Relaxed structures: BN

In BN, a fraction x of the B atoms was replaced by Al. Every composition used one cell of 8 atoms with 4 of these sites, and the atoms and the lattice relaxed.

AlB3N4 (P-43m), relaxed in PBE (VASP):
{"group": "P-43m", "cell": {"a": 3.84}, "sites": [["Al", "1a", 0, 0, 0], ["B", "3c", 0, 0.5, 0.5], ["N", "4e", 0.2685, 0.2685, 0.2685]]}

Al3BN4 (P-43m), relaxed in PBE (VASP):
{"group": "P-43m", "cell": {"a": 4.218}, "sites": [["Al", "3c", 0, 0.5, 0.5], ["B", "1a", 0, 0, 0], ["N", "4e", 0.2274, 0.2274, 0.2274]]}
